NaMoW2Se3 (P21/m)

NaMoW2Se3 was modelled from BaMo3Se3 (P63/m) by replacing 66.7% of the Mo by W in an ordered pattern, then replacing Ba by Na.

We optimised the atoms and lattice with plane-wave r2SCAN in VASP, keeping the symmetry. For comparison we relaxed it with PBEsol (VASP) and the machine-learned potential SevenNet-0.

Computing times, on virtual CPUs of a shared Intel Xeon server
Method | k-points | One run
r2SCAN (VASP) | 4×4×7 | not given
r2SCAN (GPAW) | 4×4×7 | 9.2 min on 8 CPUs
PBEsol (VASP) | 4×4×7 | not given
OFR2 (VASP) | 4×4×7 | not given
TPSS (VASP) | 4×4×7 | not given
HSE06 (VASP) | 2×2×4 | not given
HSEsol (VASP) | 2×2×4 | not given
SevenNet-0 | n/a | under 1 s on 1 CPU
One run is the wall time to compute the 14-atom cell from scratch, at fixed geometry with those k-points, plus any analysis of its bands, orbitals and charges, which differs between methods.

data_NaMoW2Se3
_symmetry_space_group_name_H-M 'P21/m'
_symmetry_Int_Tables_number 11
_cell_length_a 8.794
_cell_length_b 4.478
_cell_length_c 8.834
_cell_angle_alpha 90
_cell_angle_beta 119.8
_cell_angle_gamma 90
loop_
_atom_site_label
_atom_site_fract_x
_atom_site_fract_y
_atom_site_fract_z
Se1 0.7066 0.25 0.092
Se2 0.3849 0.25 0.2938
Se3 0.0862 0.75 0.382
Mo1 0.1931 0.75 0.147
W1 0.0451 0.25 0.1899
W2 0.1468 0.25 0.9562
Na1 0.3322 0.25 0.6625

Property | r2SCAN | PBEsol | SevenNet-0
Formation energy (eV/atom) | −0.607 | −0.516 | −0.549
Volume per atom (Å³) | 21.56 | 20.73 | 21.53
Bulk modulus (GPa) | n/a | n/a | 34

It has no band gap in r2SCAN.

At 0 K, SevenNet-0 finds no imaginary vibration in a supercell of 28 atoms.